Relaxed structures: Ga2AlP2As

Hydrostatic pressure was applied to Ga2AlP2As. The atoms and the lattice relaxed at each pressure.

Ga2AlP2As (P-3m1), relaxed in optPBE-vdW (VASP):
{"group": "P-3m1", "cell": {"a": 3.671, "c": 9.302}, "sites": [["Al", "1a", 0, 0, 0], ["As", "1b", 0, 0, 0.5], ["Ga", "2d", "1/3", "2/3", 0.6871], ["P", "2d", "1/3", "2/3", 0.1559]]}

Ga2AlP2As (P-3m1), relaxed in LDA (GPAW):
{"group": "P-3m1", "cell": {"a": 3.593, "c": 9.027}, "sites": [["Al", "1a", 0, 0, 0], ["As", "1b", 0, 0, 0.5], ["Ga", "2d", "1/3", "2/3", 0.6826], ["P", "2d", "1/3", "2/3", 0.1585]]}

Ga2AlP2As (P-3m1), relaxed in HSE03 (our DFT code):
{"group": "P-3m1", "cell": {"a": 3.625, "c": 9.106}, "sites": [["Al", "1a", 0, 0, 0], ["As", "1b", 0, 0, 0.5], ["Ga", "2d", "1/3", "2/3", 0.6845], ["P", "2d", "1/3", "2/3", 0.1586]]}

Ga2AlP2As (P-3m1), relaxed in optB88-vdW (CP2K):
{"group": "P-3m1", "cell": {"a": 3.682, "c": 9.303}, "sites": [["Al", "1a", 0, 0, 0], ["As", "1b", 0, 0, 0.5], ["Ga", "2d", "1/3", "2/3", 0.6861], ["P", "2d", "1/3", "2/3", 0.1548]]}

Ga2AlP2As (P-3m1), at 1.5 GPa, relaxed in PBEsol (our DFT code):
{"group": "P-3m1", "cell": {"a": 3.582, "c": 9.069}, "sites": [["Al", "1a", 0, 0, 0], ["As", "1b", 0, 0, 0.5], ["Ga", "2d", "1/3", "2/3", 0.6845], ["P", "2d", "1/3", "2/3", 0.1593]]}

Ga2AlP2As (P-3m1), at 1.5 GPa, relaxed in optPBE-vdW (VASP):
{"group": "P-3m1", "cell": {"a": 3.649, "c": 9.241}, "sites": [["Al", "1a", 0, 0, 0], ["As", "1b", 0, 0, 0.5], ["Ga", "2d", "1/3", "2/3", 0.6865], ["P", "2d", "1/3", "2/3", 0.1562]]}

Ga2AlP2As (P-3m1), at 1.5 GPa, relaxed in r2SCAN (our DFT code):
{"group": "P-3m1", "cell": {"a": 3.609, "c": 9.052}, "sites": [["Al", "1a", 0, 0, 0], ["As", "1b", 0, 0, 0.5], ["Ga", "2d", "1/3", "2/3", 0.6834], ["P", "2d", "1/3", "2/3", 0.1593]]}

Ga2AlP2As (P-3m1), at 1.5 GPa, relaxed in HSE06 (our DFT code):
{"group": "P-3m1", "cell": {"a": 3.603, "c": 9.052}, "sites": [["Al", "1a", 0, 0, 0], ["As", "1b", 0, 0, 0.5], ["Ga", "2d", "1/3", "2/3", 0.6842], ["P", "2d", "1/3", "2/3", 0.1589]]}

Ga2AlP2As (P-3m1), at 3 GPa, relaxed in PBEsol (our DFT code):
{"group": "P-3m1", "cell": {"a": 3.566, "c": 9.02}, "sites": [["Al", "1a", 0, 0, 0], ["As", "1b", 0, 0, 0.5], ["Ga", "2d", "1/3", "2/3", 0.684], ["P", "2d", "1/3", "2/3", 0.1595]]}

Ga2AlP2As (P-3m1), at 3 GPa, relaxed in optPBE-vdW (VASP):
{"group": "P-3m1", "cell": {"a": 3.629, "c": 9.186}, "sites": [["Al", "1a", 0, 0, 0], ["As", "1b", 0, 0, 0.5], ["Ga", "2d", "1/3", "2/3", 0.686], ["P", "2d", "1/3", "2/3", 0.1566]]}

Ga2AlP2As (P-3m1), at 3 GPa, relaxed in r2SCAN (our DFT code):
{"group": "P-3m1", "cell": {"a": 3.593, "c": 9.005}, "sites": [["Al", "1a", 0, 0, 0], ["As", "1b", 0, 0, 0.5], ["Ga", "2d", "1/3", "2/3", 0.6831], ["P", "2d", "1/3", "2/3", 0.1594]]}

Ga2AlP2As (P-3m1), at 3 GPa, relaxed in HSE06 (our DFT code):
{"group": "P-3m1", "cell": {"a": 3.586, "c": 9.009}, "sites": [["Al", "1a", 0, 0, 0], ["As", "1b", 0, 0, 0.5], ["Ga", "2d", "1/3", "2/3", 0.6839], ["P", "2d", "1/3", "2/3", 0.159]]}

Ga2AlP2As (P-3m1), at 4.5 GPa, relaxed in PBEsol (our DFT code):
{"group": "P-3m1", "cell": {"a": 3.548, "c": 8.986}, "sites": [["Al", "1a", 0, 0, 0], ["As", "1b", 0, 0, 0.5], ["Ga", "2d", "1/3", "2/3", 0.6838], ["P", "2d", "1/3", "2/3", 0.1596]]}

Ga2AlP2As (P-3m1), at 4.5 GPa, relaxed in optPBE-vdW (VASP):
{"group": "P-3m1", "cell": {"a": 3.611, "c": 9.136}, "sites": [["Al", "1a", 0, 0, 0], ["As", "1b", 0, 0, 0.5], ["Ga", "2d", "1/3", "2/3", 0.6856], ["P", "2d", "1/3", "2/3", 0.1568]]}

Ga2AlP2As (P-3m1), at 4.5 GPa, relaxed in r2SCAN (our DFT code):
{"group": "P-3m1", "cell": {"a": 3.577, "c": 8.963}, "sites": [["Al", "1a", 0, 0, 0], ["As", "1b", 0, 0, 0.5], ["Ga", "2d", "1/3", "2/3", 0.6827], ["P", "2d", "1/3", "2/3", 0.1595]]}

Ga2AlP2As (P-3m1), at 4.5 GPa, relaxed in HSE06 (our DFT code):
{"group": "P-3m1", "cell": {"a": 3.571, "c": 8.969}, "sites": [["Al", "1a", 0, 0, 0], ["As", "1b", 0, 0, 0.5], ["Ga", "2d", "1/3", "2/3", 0.6836], ["P", "2d", "1/3", "2/3", 0.1591]]}

Ga2AlP2As (P-3m1), at 6 GPa, relaxed in PBEsol (our DFT code):
{"group": "P-3m1", "cell": {"a": 3.534, "c": 8.943}, "sites": [["Al", "1a", 0, 0, 0], ["As", "1b", 0, 0, 0.5], ["Ga", "2d", "1/3", "2/3", 0.6835], ["P", "2d", "1/3", "2/3", 0.1597]]}

Ga2AlP2As (P-3m1), at 6 GPa, relaxed in optPBE-vdW (VASP):
{"group": "P-3m1", "cell": {"a": 3.593, "c": 9.089}, "sites": [["Al", "1a", 0, 0, 0], ["As", "1b", 0, 0, 0.5], ["Ga", "2d", "1/3", "2/3", 0.6852], ["P", "2d", "1/3", "2/3", 0.157]]}

Ga2AlP2As (P-3m1), at 6 GPa, relaxed in LDA (GPAW):
{"group": "P-3m1", "cell": {"a": 3.529, "c": 8.877}, "sites": [["Al", "1a", 0, 0, 0], ["As", "1b", 0, 0, 0.5], ["Ga", "2d", "1/3", "2/3", 0.6818], ["P", "2d", "1/3", "2/3", 0.1587]]}

Ga2AlP2As (P-3m1), at 6 GPa, relaxed in r2SCAN (our DFT code):
{"group": "P-3m1", "cell": {"a": 3.562, "c": 8.923}, "sites": [["Al", "1a", 0, 0, 0], ["As", "1b", 0, 0, 0.5], ["Ga", "2d", "1/3", "2/3", 0.6825], ["P", "2d", "1/3", "2/3", 0.1596]]}

Ga2AlP2As (P-3m1), at 6 GPa, relaxed in HSE06 (our DFT code):
{"group": "P-3m1", "cell": {"a": 3.556, "c": 8.931}, "sites": [["Al", "1a", 0, 0, 0], ["As", "1b", 0, 0, 0.5], ["Ga", "2d", "1/3", "2/3", 0.6834], ["P", "2d", "1/3", "2/3", 0.1592]]}

Ga2AlP2As (P-3m1), at 6 GPa, relaxed in HSE03 (our DFT code):
{"group": "P-3m1", "cell": {"a": 3.56, "c": 8.936}, "sites": [["Al", "1a", 0, 0, 0], ["As", "1b", 0, 0, 0.5], ["Ga", "2d", "1/3", "2/3", 0.6833], ["P", "2d", "1/3", "2/3", 0.1591]]}

Ga2AlP2As (P-3m1), at 6 GPa, relaxed in optB88-vdW (CP2K):
{"group": "P-3m1", "cell": {"a": 3.605, "c": 9.084}, "sites": [["Al", "1a", 0, 0, 0], ["As", "1b", 0, 0, 0.5], ["Ga", "2d", "1/3", "2/3", 0.6829], ["P", "2d", "1/3", "2/3", 0.1564]]}
